Relaxed structures: Pd5Cu2Sb

In Pd5Cu2Sb, one Sb atom in 4 was replaced by Ga, Pb or Bi. All runs used one cell of 32 atoms, in which the atoms and the lattice relaxed.

Ga substituting for Sb in Pd5Cu2Sb (Fmmm), 1 in 4, relaxed in r2SCAN:
{"group": "C222", "cell": {"a": 9.154, "b": 11.359, "c": 9.156}, "sites": [["Cu", "4k", 0.25, 0.25, 0.6171], ["Cu", "4k", 0.25, 0.25, 0.8871], ["Cu", "8l", 0.1145, 0.2434, 0.2489], ["Ga", "2b", 0, 0.5, 0], ["Pd", "4g", 0, 0.2461, 0], ["Pd", "4h", 0, 0.2494, 0.5], ["Pd", "8l", 0.087, 0.4014, 0.7592], ["Pd", "8l", 0.1006, 0.093, 0.7511], ["Pd", "8l", 0.2372, 0.4044, 0.0925], ["Pd", "8l", 0.2463, 0.403, 0.4049], ["Sb", "2a", 0, 0, 0], ["Sb", "2c", 0, 0.5, 0.5], ["Sb", "2d", 0, 0, 0.5]]}

Ga substituting for Sb in Pd5Cu2Sb (Fmmm), 1 in 4, relaxed in PBEsol:
{"group": "C222", "cell": {"a": 9.121, "b": 11.201, "c": 9.12}, "sites": [["Cu", "4k", 0.25, 0.25, 0.6161], ["Cu", "4k", 0.25, 0.25, 0.8875], ["Cu", "8l", 0.1138, 0.2428, 0.2489], ["Ga", "2b", 0, 0.5, 0], ["Pd", "4g", 0, 0.2475, 0], ["Pd", "4h", 0, 0.2488, 0.5], ["Pd", "8l", 0.0879, 0.4017, 0.7582], ["Pd", "8l", 0.1021, 0.092, 0.7511], ["Pd", "8l", 0.2376, 0.4048, 0.0935], ["Pd", "8l", 0.2456, 0.4037, 0.4037], ["Sb", "2a", 0, 0, 0], ["Sb", "2c", 0, 0.5, 0.5], ["Sb", "2d", 0, 0, 0.5]]}

Ga substituting for Sb in Pd5Cu2Sb (Fmmm), 1 in 4, relaxed in HSE06:
{"group": "C222", "cell": {"a": 9.182, "b": 11.354, "c": 9.179}, "sites": [["Cu", "4k", 0.25, 0.25, 0.6161], ["Cu", "4k", 0.25, 0.25, 0.8872], ["Cu", "8l", 0.1141, 0.2448, 0.2493], ["Ga", "2b", 0, 0.5, 0], ["Pd", "4g", 0, 0.2466, 0], ["Pd", "4h", 0, 0.2499, 0.5], ["Pd", "8l", 0.0885, 0.4033, 0.7575], ["Pd", "8l", 0.0984, 0.0925, 0.7512], ["Pd", "8l", 0.24, 0.4055, 0.0923], ["Pd", "8l", 0.2471, 0.4049, 0.4053], ["Sb", "2a", 0, 0, 0], ["Sb", "2c", 0, 0.5, 0.5], ["Sb", "2d", 0, 0, 0.5]]}

Pb substituting for Sb in Pd5Cu2Sb (Fmmm), 1 in 4, relaxed in r2SCAN:
{"group": "C222", "cell": {"a": 9.275, "b": 11.29, "c": 9.284}, "sites": [["Cu", "4k", 0.25, 0.25, 0.613], ["Cu", "4k", 0.25, 0.25, 0.8851], ["Cu", "8l", 0.1128, 0.2564, 0.2502], ["Pb", "2b", 0, 0.5, 0], ["Pd", "4g", 0, 0.2486, 0], ["Pd", "4h", 0, 0.2519, 0.5], ["Pd", "8l", 0.0901, 0.0998, 0.75], ["Pd", "8l", 0.1013, 0.4058, 0.7442], ["Pd", "8l", 0.241, 0.0987, 0.0963], ["Pd", "8l", 0.2459, 0.0974, 0.4053], ["Sb", "2a", 0, 0, 0], ["Sb", "2c", 0, 0.5, 0.5], ["Sb", "2d", 0, 0, 0.5]]}

Pb substituting for Sb in Pd5Cu2Sb (Fmmm), 1 in 4, relaxed in PBEsol:
{"group": "C222", "cell": {"a": 9.233, "b": 11.151, "c": 9.234}, "sites": [["Cu", "4k", 0.25, 0.25, 0.6123], ["Cu", "4k", 0.25, 0.25, 0.8861], ["Cu", "8l", 0.1122, 0.2563, 0.2502], ["Pb", "2b", 0, 0.5, 0], ["Pd", "4g", 0, 0.2479, 0], ["Pd", "4h", 0, 0.2518, 0.5], ["Pd", "8l", 0.0913, 0.0992, 0.7497], ["Pd", "8l", 0.1021, 0.4063, 0.7445], ["Pd", "8l", 0.2414, 0.0976, 0.0974], ["Pd", "8l", 0.2459, 0.0968, 0.4044], ["Sb", "2a", 0, 0, 0], ["Sb", "2c", 0, 0.5, 0.5], ["Sb", "2d", 0, 0, 0.5]]}

Pb substituting for Sb in Pd5Cu2Sb (Fmmm), 1 in 4, relaxed in HSE06:
{"group": "C222", "cell": {"a": 9.291, "b": 11.299, "c": 9.301}, "sites": [["Cu", "4k", 0.25, 0.25, 0.6132], ["Cu", "4k", 0.25, 0.25, 0.8859], ["Cu", "8l", 0.1124, 0.2576, 0.2502], ["Pb", "2b", 0, 0.5, 0], ["Pd", "4g", 0, 0.2489, 0], ["Pd", "4h", 0, 0.2532, 0.5], ["Pd", "8l", 0.0885, 0.0988, 0.7498], ["Pd", "8l", 0.1018, 0.4082, 0.7438], ["Pd", "8l", 0.2397, 0.0966, 0.0964], ["Pd", "8l", 0.2448, 0.0963, 0.4064], ["Sb", "2a", 0, 0, 0], ["Sb", "2c", 0, 0.5, 0.5], ["Sb", "2d", 0, 0, 0.5]]}

Bi substituting for Sb in Pd5Cu2Sb (Fmmm), 1 in 4, relaxed in r2SCAN:
{"group": "C222", "cell": {"a": 9.281, "b": 11.323, "c": 9.27}, "sites": [["Bi", "2b", 0, 0.5, 0], ["Cu", "4k", 0.25, 0.25, 0.6126], ["Cu", "4k", 0.25, 0.25, 0.8852], ["Cu", "8l", 0.1134, 0.2551, 0.2503], ["Pd", "4g", 0, 0.2476, 0], ["Pd", "4h", 0, 0.2508, 0.5], ["Pd", "8l", 0.0909, 0.0994, 0.7495], ["Pd", "8l", 0.0996, 0.4042, 0.7435], ["Pd", "8l", 0.2417, 0.0984, 0.0964], ["Pd", "8l", 0.2471, 0.0973, 0.4056], ["Sb", "2a", 0, 0, 0], ["Sb", "2c", 0, 0.5, 0.5], ["Sb", "2d", 0, 0, 0.5]]}

Bi substituting for Sb in Pd5Cu2Sb (Fmmm), 1 in 4, relaxed in PBEsol:
{"group": "C222", "cell": {"a": 9.238, "b": 11.183, "c": 9.22}, "sites": [["Bi", "2b", 0, 0.5, 0], ["Cu", "4k", 0.25, 0.25, 0.612], ["Cu", "4k", 0.25, 0.25, 0.8862], ["Cu", "8l", 0.1127, 0.2554, 0.2503], ["Pd", "4g", 0, 0.2473, 0], ["Pd", "4h", 0, 0.2511, 0.5], ["Pd", "8l", 0.0918, 0.099, 0.7494], ["Pd", "8l", 0.101, 0.4051, 0.7439], ["Pd", "8l", 0.2417, 0.0974, 0.0976], ["Pd", "8l", 0.2467, 0.0967, 0.4048], ["Sb", "2a", 0, 0, 0], ["Sb", "2c", 0, 0.5, 0.5], ["Sb", "2d", 0, 0, 0.5]]}

Bi substituting for Sb in Pd5Cu2Sb (Fmmm), 1 in 4, relaxed in HSE06:
{"group": "C222", "cell": {"a": 9.293, "b": 11.318, "c": 9.294}, "sites": [["Bi", "2b", 0, 0.5, 0], ["Cu", "4k", 0.25, 0.25, 0.6125], ["Cu", "4k", 0.25, 0.25, 0.8857], ["Cu", "8l", 0.1129, 0.2554, 0.2503], ["Pd", "4g", 0, 0.2479, 0], ["Pd", "4h", 0, 0.2512, 0.5], ["Pd", "8l", 0.09, 0.098, 0.7494], ["Pd", "8l", 0.0992, 0.4064, 0.7435], ["Pd", "8l", 0.2414, 0.0965, 0.096], ["Pd", "8l", 0.2466, 0.0959, 0.4063], ["Sb", "2a", 0, 0, 0], ["Sb", "2c", 0, 0.5, 0.5], ["Sb", "2d", 0, 0, 0.5]]}
